Computed properties of SnGeCO6 (P312)

This crystal was modelled from SnGeSiO6 (P312) by replacing Si by C.

Method
HSE06: hybrid DFT (our DFT code), gave the structure
G0W0@PBEsol: many-body GW (VASP), at the HSE06 geometry
r2SCAN: meta-GGA DFT (our DFT code), relaxed for itself

Computing times, on virtual CPUs of a shared AMD EPYC server
Method | k-points | One run
HSE06 (our DFT code) | 6×6×6 | 55 s on 2 CPUs
r2SCAN (our DFT code) | 6×6×6 | 28 s on 1 CPU
LAK (VASP) | 6×6×6 | not given
revPBE0 (our DFT code) | 4×4×4 | 49 s on 1 CPU
G0W0@PBEsol (VASP) | 4×4×4 | not given
evGW0@r2SCAN (VASP) | 4×4×3 | not given
RPA@r2SCAN (VASP) | n/a | not given
One run is the wall time to compute the 9-atom cell from scratch, at fixed geometry with those k-points, plus any analysis of its bands, orbitals and charges, which differs between methods. Semilocal runs correct the energies, forces and stresses of revPBE0 (our DFT code) for a coarse k-mesh, and a single run's time leaves them out. The RPA's time for a cell covers about twenty starts of its program, on the primitive cell and several k-meshes, which count as one run.

A machine-learned potential finds that this structure, once disturbed, distorts and gains at least 413 meV per atom. The G0W0@PBEsol gap is rough, as its basis and k-mesh aren't fully converged. The formation energy's elemental references include diamond-cubic C.

Structure
The crystal is trigonal (P312). Its primitive cell in POSCAR format:
SnGeCO6
1.0
-2.2953 3.9756 0
-2.2953 -3.9756 0
0 0 4.3777
O C Ge Sn
6 1 1 1
Direct
0.3815 0.0317 0.7175
0.9683 0.3498 0.7175
0.6502 0.6185 0.7175
0.9683 0.6185 0.2825
0.6502 0.0317 0.2825
0.3815 0.3498 0.2825
0.6667 0.3333 0.5
0.3333 0.6667 0.5
0 0 0

Properties
Band gap (eV): HSE06 gives 2.90, G0W0@PBEsol gives 2.66, r2SCAN gives 1.52
Formation energy (eV/atom): HSE06 gives −0.745, r2SCAN gives −0.906
Volume per atom (Å³): HSE06 gives 8.88, r2SCAN gives 9.00
Harmonic-mean electron mass (m_e): r2SCAN gives 0.225

In HSE06 the gap is indirect. The self-consistent evGW0@r2SCAN in the program VASP gives a band gap of 3.07 eV. SOGGA11 in the program VASP disagrees on the formation energy, giving −0.448 eV/atom. OptB88-vdW in the program VASP disagrees on the band gap, giving 0.58 eV.

Stability
At 0 K, HSE06 finds it unstable, with imaginary vibration at the zone centre (down to 517i cm⁻¹). The RPA's numerical error is about 5 meV per atom in a crystal with a clear gap and 15 in one without, or at times three times that, so it doesn't resolve smaller differences. In RPA@r2SCAN (VASP), at the HSE06 geometry, this crystal's formation energy from the elements is −0.932 eV/atom.